Crystal record: Hf3Zr2Se10 (P-3m1)

The starting structure is that of HfSe2 (P-3m1), with 2/5 of the Hf replaced by Zr in one ordered arrangement.

How was it computed?
Structure relaxed by PBE+D3(BJ) in our DFT code. Also run on that structure: the hybrid HSE06@PBE (GPAW). Relaxed separately: the machine-learned potential MACE-MPA-0+D3(BJ).

Computing times, on virtual CPUs of a shared Intel Xeon (Granite Rapids) server
Method | k-points | One run
PBE+D3(BJ) (our DFT code) | 8×8×1 | 1.7 min on 1 CPU
r2SCAN+rVV10 (our DFT code) | 8×8×1 | 75 s on 2 CPUs
HSE06@PBE (GPAW) | 5×5×1 | not given
MACE-MPA-0+D3(BJ) | n/a | under 1 s on 1 CPU
One run is the wall time to compute the 15-atom cell from scratch, at fixed geometry with those k-points, plus any analysis of its bands, orbitals and charges, which differs between methods.

The HSE06@PBE k-mesh misses a band edge, which was reached by a step of 0.09 eV along the PBE+D3(BJ) bands.

Where are the atoms?
The crystal is trigonal (P-3m1). Its primitive cell in fractional coordinates:
a, b, c = 3.728, 3.728, 30.322 Å; α, β, γ = 90°, 90°, 120°
Se 0.6667 0.3333 0.9478
Se 0.3333 0.6667 0.8529
Se 0.6667 0.3333 0.1471
Se 0.3333 0.6667 0.0522
Se 0.6667 0.3333 0.3476
Se 0.3333 0.6667 0.2527
Se 0.6667 0.3333 0.548
Se 0.3333 0.6667 0.452
Se 0.6667 0.3333 0.7473
Se 0.3333 0.6667 0.6524
Zr 0 0 0.8001
Zr 0 0 0.1999
Hf 0 0 0
Hf 0 0 0.3998
Hf 0 0 0.6002

What is known of its stability?
At 0 K, PBE+D3(BJ) finds no imaginary vibration at the zone centre.

What does the calculation predict?
Band gap (eV): PBE+D3(BJ) gives 0.14, HSE06@PBE gives 0.96
Formation energy (eV/atom): PBE+D3(BJ) gives −1.334, MACE-MPA-0+D3(BJ) gives −1.368
Volume per atom (Å³): PBE+D3(BJ) gives 24.33, MACE-MPA-0+D3(BJ) gives 24.15
Bulk modulus (GPa): PBE+D3(BJ) gives 37, MACE-MPA-0+D3(BJ) gives 31